Monoclinic Ni3Cu2Pt from first principles

This crystal was built from NiPt (R-3m) by replacing 66.7% of the Pt by Cu in an ordered pattern.

Structure relaxed by r2SCAN in our DFT code. Relaxed separately: the hybrid HSE06 (our DFT code) and PBEsol (our DFT code).

Computing times, on virtual CPUs of a shared AMD EPYC server
Method | k-points | One run
r2SCAN (our DFT code) | 9×10×10 | 3.4 min on 2 CPUs
PBEsol (our DFT code) | 9×10×10 | 3 min on 1 CPU
HSE06 (our DFT code) | 7×8×8 | 2.1 min on 12 CPUs
RPA@PBEsol (VASP) | n/a | not given
PBEsol+DMFT (w2dynamics) | 10×8×10 | not given
One run is the wall time to compute the 6-atom cell from scratch, at fixed geometry with those k-points, plus any analysis of its bands, orbitals and charges, which differs between methods. The RPA's time for a cell covers about twenty starts of its program, on the primitive cell and several k-meshes, which count as one run. DMFT's k-points and times are for primitive cells, which can have fewer atoms, and one run covers its bands and all the iterations of its loop.

r2SCAN tends to overstate a metal's moments. HSE06 tends to make a metal's bands too wide and its moments too large, so a GGA is often nearer to measurement. The density of states is a broadened average over interpolated bands, and can be 20% or more from the value at the Fermi level itself. Bulk Ni3Cu2Pt was computed with parallel spins. At its relaxed geometry under PBEsol, one antiparallel start ends within 15 meV per magnetic atom, so the true order is left open. That test may not hold for r2SCAN, which finds much larger moments.

The crystal is monoclinic (C2/m). Its primitive cell in extended XYZ format, in Å:
6
Lattice="4.1664 1.2635 0.7295 -0.0068 -0.0026 4.4188 0.0068 -3.8255 2.2117" pbc="T T T"
Ni 0 -3.82 6.616
Ni 0 -1.284 2.225
Ni 0 -2.552 4.42
Pt 2.083 -0.006 1.47
Cu 2.083 -1.282 3.679
Cu 2.083 -2.559 5.891

At 0 K, r2SCAN finds no imaginary vibration at the zone centre. Its r2SCAN energy of mixing from NiPt and NiCu in the R-3m structure is −8 meV/atom. The RPA's numerical error is about 5 meV per atom in a crystal with a clear gap and 15 in one without (40 in a magnetic metal), or at times three times that, so it doesn't resolve smaller differences. Its formation energies count from magnetic elements whose own energies can be 0.1 to 0.2 eV per atom off. In RPA@PBEsol (VASP), at the r2SCAN geometry and so with some strain energy, this crystal's formation energy from the elements is −0.048 eV/atom, and its energy of mixing from NiPt and NiCu in the R-3m structure is −23.1 meV/atom.

Property | Method and value
Formation energy (eV/atom) | r2SCAN gives −0.015, PBEsol gives −0.013
Spin moment per atom (μB) | r2SCAN gives 0.35, HSE06 gives 0.49, PBEsol gives 0.25
Volume per atom (Å³) | r2SCAN gives 11.75, PBEsol gives 11.57
Bulk modulus (GPa) | PBEsol gives 215
Density of states within 0.4 eV of E_F (states/eV per atom) | r2SCAN gives 0.93, HSE06 gives 0.29, PBEsol gives 1.27

It has no band gap in r2SCAN, and the states at the Fermi level are mainly Ni d. It has none in HSE06 either. Dynamical mean-field theory (PBEsol+DMFT in w2dynamics; U = 8.5 eV and J = 0.93 eV on Ni d) describes the paramagnet at 600 K. Such results depend on U and J. The paramagnet is a Fermi liquid. It has a mass enhancement of 2.2 and no large unscreened d moment.